Crystal record: Ta2NbCoWMo4 (Cm)

Ta2NbCoWMo4 was built from Ta2NbW2Mo4 (C2/m) by replacing 50% of the W by Co in an ordered pattern.

Method
Structure relaxed by PBEsol in the program VASP. Also run on that structure: r2SCAN (VASP) and EV93 (VASP). Relaxed separately: the machine-learned potential MACE-MPA-0.

Computing times, on virtual CPUs of a shared Intel Xeon server
Method | k-points | One run
PBEsol (VASP) | 10×10×5 | not given
EV93 (VASP) | 10×10×5 | not given
r2SCAN (VASP) | 10×10×5 | not given
MACE-MPA-0 | n/a | under 1 s on 1 CPU
PBEsol+DMFT (w2dynamics) | 12×12×6 | 47 min on 16 CPUs
One run is the wall time to compute the 9-atom cell from scratch, at fixed geometry with those k-points, plus any analysis of its bands, orbitals and charges, which differs between methods. DMFT's k-points and times are for primitive cells, which can have fewer atoms, and one run covers its bands and all the iterations of its loop.

EV93 is Engel and Vosko's GGA, whose exchange was fitted to atoms' potentials and not to energies. The density of states is a broadened average over interpolated bands, and can be 20% or more from the value at the Fermi level itself. The spins were started parallel, and another order may lie lower.

Structure
The crystal is monoclinic (Cm). Its primitive cell in extended XYZ format, in Å:
9
Lattice="0 -3.17 0 -6.657 1.585 -0.0123 2.2031 0 -6.6419" pbc="T T T"
Nb -0.06 0 -0.013
Mo -2.24 -1.585 -4.468
Mo -2.188 0 -2.202
Mo -0.054 -1.585 -2.19
Mo -4.421 0 -4.458
Ta -4.423 -1.585 -2.209
Ta -0.006 0 -4.459
Co -0.065 -1.585 -6.639
W -2.155 0 -6.621

Properties
Property | Method and value
Formation energy (eV/atom) | PBEsol gives −0.041, MACE-MPA-0 gives −0.044
Spin moment per atom (μB) | PBEsol gives 0.17, r2SCAN gives 0.21, EV93 gives 0.19
Volume per atom (Å³) | PBEsol gives 15.58, MACE-MPA-0 gives 16.04
Bulk modulus (GPa) | MACE-MPA-0 gives 261
Density of states within 0.4 eV of E_F (states/eV per atom) | PBEsol gives 0.74, r2SCAN gives 0.57, EV93 gives 0.66

It has no band gap in PBEsol. Dynamical mean-field theory (PBEsol+DMFT in w2dynamics; U = 7.3 eV and J = 0.88 eV on Co d; U = 3.2 eV and J = 0.53 eV on Mo d; U = 3 eV and J = 0.48 eV on Nb d) describes the paramagnet at 600 K. Such results depend on U and J. The paramagnet is a metal whose quasiparticles are damped, so its mass enhancement is rough. It has a mass enhancement of 1.5 and unscreened d moments of up to 0.7 μB.

Stability
At 0 K, MACE-MPA-0 finds it unstable, with imaginary vibration in a supercell of 72 atoms (down to 42i cm⁻¹). Its PBEsol energy of mixing from Ta2NbW2Mo4 and Ta2NbCo2Mo4 in the C2/m structure is +35 meV/atom.